Crystal record: Mg2AsPSe6 (R3)

Mg2AsPSe6 was derived from MgPSe3 (R-3) by replacing 50% of the P by As in an ordered pattern.

We optimised the atoms and lattice with plane-wave HSE06+D3 in VASP, keeping the symmetry. For comparison we relaxed it with r2SCAN+D3(BJ) (our DFT code) and the machine-learned potential MACE-MPA-0+D3(BJ).

Computing times, on virtual CPUs of a shared AMD EPYC server
Method | k-points | One run
HSE06+D3 (VASP) | 3×3×3 | not given
r2SCAN+D3(BJ) (our DFT code) | 5×5×5 | 87 s on 1 CPU
mBEEF (VASP) | 5×5×5 | not given
r2SCAN+rVV10 (VASP) | 5×5×5 | not given
DD-RSH-CAM (VASP) | 3×3×3 | not given
MACE-MPA-0+D3(BJ) | n/a | under 1 s on 1 CPU
One run is the wall time to compute the 10-atom cell from scratch, at fixed geometry with those k-points, plus any analysis of its bands, orbitals and charges, which differs between methods. One run of DD-RSH-CAM (VASP) leaves out the run for its permittivity. Semilocal runs correct the energies, forces and stresses of HSE06+D3 (VASP) for a coarse k-mesh, and a single run's time leaves them out.

The formation energy's elemental references include orthorhombic P. HSE06+D3 (VASP): In tests on layered crystals, this functional mostly had a layer's own lattice within 1%, but put the layers 2 to 3% too far apart. The HSE06+D3 k-mesh is coarse, which can put its gap about 0.05 eV off.

Band gap (eV): HSE06+D3 gives 2.61, r2SCAN+D3(BJ) gives 1.96
Formation energy (eV/atom): r2SCAN+D3(BJ) gives −0.673, MACE-MPA-0+D3(BJ) gives −0.580
Volume per atom (Å³): HSE06+D3 gives 24.78, r2SCAN+D3(BJ) gives 24.23, MACE-MPA-0+D3(BJ) gives 24.25
Bulk modulus (GPa): MACE-MPA-0+D3(BJ) gives 27
Harmonic-mean electron mass (m_e): r2SCAN+D3(BJ) gives 0.605
Harmonic-mean hole mass (m_e): r2SCAN+D3(BJ) gives 0.92

In HSE06+D3 the gap is direct; the valence edge is mainly Se p.

At 0 K, HSE06+D3 finds no imaginary vibration at the zone centre. Its HSE06+D3 energy of mixing from MgPSe3 and MgAsSe3 in the R-3 structure is +4 meV/atom.

The crystal is trigonal, R3 (No. 146, hexagonal axes), with a = 6.428 Å, c = 20.777 Å. Its sites are Mg 3a (0, 0, 0.1674), 3a (0, 0, 0.8325); As 3a (0, 0, 0.4451); P 3a (0, 0, 0.5562); Se 9b (0.0037, 0.3394, 0.2498), 9b (0.3306, 0.3196, 0.0832). Mg has 6 Se at 2.73 to 2.77 Å; As has 1 P at 2.31 and 3 Se at 2.30 Å.